Relaxed structures: YSi2

In YSi2, a fraction x of the Si atoms was replaced by Ge. Every composition used one cell of 12 atoms with 8 of these sites, and the atoms and the lattice relaxed.

YSi2 (Fddd), relaxed in r2SCAN (our DFT code):
{"group": "Fddd", "origin": 2, "cell": {"a": 5.631, "b": 5.633, "c": 14.5}, "sites": [["Si", "16g", 0.125, 0.125, 0.5426], ["Y", "8a", 0.125, 0.125, 0.125]]}

YSi2 (Fddd), relaxed in PBEsol (our DFT code):
{"group": "Fddd", "origin": 2, "cell": {"a": 5.565, "b": 5.567, "c": 14.485}, "sites": [["Si", "16g", 0.125, 0.125, 0.543], ["Y", "8a", 0.125, 0.125, 0.125]]}

YSi2 (Fddd), relaxed in BEEF-vdW (VASP):
{"group": "Fddd", "origin": 2, "cell": {"a": 5.606, "b": 5.607, "c": 14.565}, "sites": [["Si", "16g", 0.125, 0.125, 0.5429], ["Y", "8a", 0.125, 0.125, 0.125]]}

YSi2 (started in Fddd), relaxed in HSE06 (our DFT code):
{"group": "I4_1/amd", "origin": 2, "cell": {"a": 3.955, "c": 14.605}, "sites": [["Si", "8e", 0, 0.25, 0.7928], ["Y", "4b", 0, 0.25, 0.375]]}

Y2Si3Ge (C2221), relaxed in PBEsol (our DFT code):
{"group": "C222_1", "cell": {"a": 5.531, "b": 15.134, "c": 5.534}, "sites": [["Ge", "4b", 0, 0.3303, 0.75], ["Si", "4b", 0, 0.1651, 0.75], ["Si", "8c", 0.2472, 0.0788, 0.5031], ["Y", "4a", 0.2496, 0, 0], ["Y", "4b", 0, 0.2503, 0.25]]}

Y2Si3Ge (C2221), relaxed in BEEF-vdW (VASP):
{"group": "C222_1", "cell": {"a": 5.574, "b": 15.337, "c": 5.578}, "sites": [["Ge", "4b", 0, 0.3298, 0.75], ["Si", "4b", 0, 0.1638, 0.75], ["Si", "8c", 0.2468, 0.0782, 0.5031], ["Y", "4a", 0.2499, 0, 0], ["Y", "4b", 0, 0.2502, 0.25]]}

Y4Si3Ge5 (C2), relaxed in PBEsol (our DFT code):
{"group": "C2", "cell": {"a": 5.526, "b": 15.902, "c": 5.529, "beta": 90.02}, "sites": [["Ge", "2a", 0, 0.0841, 0], ["Ge", "2a", 0, 0.9215, 0], ["Ge", "2b", 0, 0.5792, 0.5], ["Ge", "4c", 0.2447, 0.3277, 0.2549], ["Si", "2b", 0, 0.422, 0.5], ["Si", "4c", 0.2482, 0.6714, 0.7474], ["Y", "2a", 0, 0.5019, 0], ["Y", "2b", 0, 0.0015, 0.5], ["Y", "4c", 0.2491, 0.7458, 0.2483]]}

Y4Si3Ge5 (C2), relaxed in BEEF-vdW (VASP):
{"group": "C2", "cell": {"a": 5.583, "b": 16.227, "c": 5.587, "beta": 90.13}, "sites": [["Ge", "2a", 0, 0.0798, 0], ["Ge", "2b", 0, 0.421, 0.5], ["Ge", "2b", 0, 0.5839, 0.5], ["Ge", "4c", 0.2432, 0.8275, 0.7566], ["Si", "2a", 0, 0.9234, 0], ["Si", "4c", 0.249, 0.1719, 0.2477], ["Y", "2a", 0, 0.5026, 0], ["Y", "2b", 0, 0.0026, 0.5], ["Y", "4c", 0.2486, 0.2439, 0.7479]]}

Y4Si3Ge5 (C2), relaxed in HSE06 (our DFT code):
{"group": "C2", "cell": {"a": 5.571, "b": 16.012, "c": 5.575, "beta": 90.2}, "sites": [["Ge", "2a", 0, 0.0847, 0], ["Ge", "2a", 0, 0.921, 0], ["Ge", "2b", 0, 0.5792, 0.5], ["Ge", "4c", 0.2447, 0.3282, 0.255], ["Si", "2b", 0, 0.4214, 0.5], ["Si", "4c", 0.248, 0.6714, 0.7474], ["Y", "2a", 0, 0.5021, 0], ["Y", "2b", 0, 0.0018, 0.5], ["Y", "4c", 0.2491, 0.7454, 0.2483]]}

Y2SiGe3 (C2221), relaxed in PBEsol (our DFT code):
{"group": "C222_1", "cell": {"a": 5.535, "b": 16.083, "c": 5.539}, "sites": [["Ge", "4b", 0, 0.3223, 0.75], ["Ge", "8c", 0.2492, 0.0806, 0], ["Si", "4b", 0, 0.1687, 0.75], ["Y", "4a", 0.2497, 0.5, 0], ["Y", "4b", 0, 0.2501, 0.25]]}

Y2SiGe3 (C2221), relaxed in BEEF-vdW (VASP):
{"group": "C222_1", "cell": {"a": 5.598, "b": 16.445, "c": 5.603}, "sites": [["Ge", "4b", 0, 0.3206, 0.75], ["Ge", "8c", 0.2494, 0.0807, 0], ["Si", "4b", 0, 0.1685, 0.75], ["Y", "4a", 0.2499, 0, 0.5], ["Y", "4b", 0, 0.2498, 0.25]]}

YGe2 (Fddd), relaxed in BEEF-vdW (VASP):
{"group": "Fddd", "origin": 2, "cell": {"a": 5.622, "b": 5.627, "c": 16.843}, "sites": [["Ge", "16g", 0.125, 0.125, 0.0474], ["Y", "8b", 0.125, 0.125, 0.625]]}
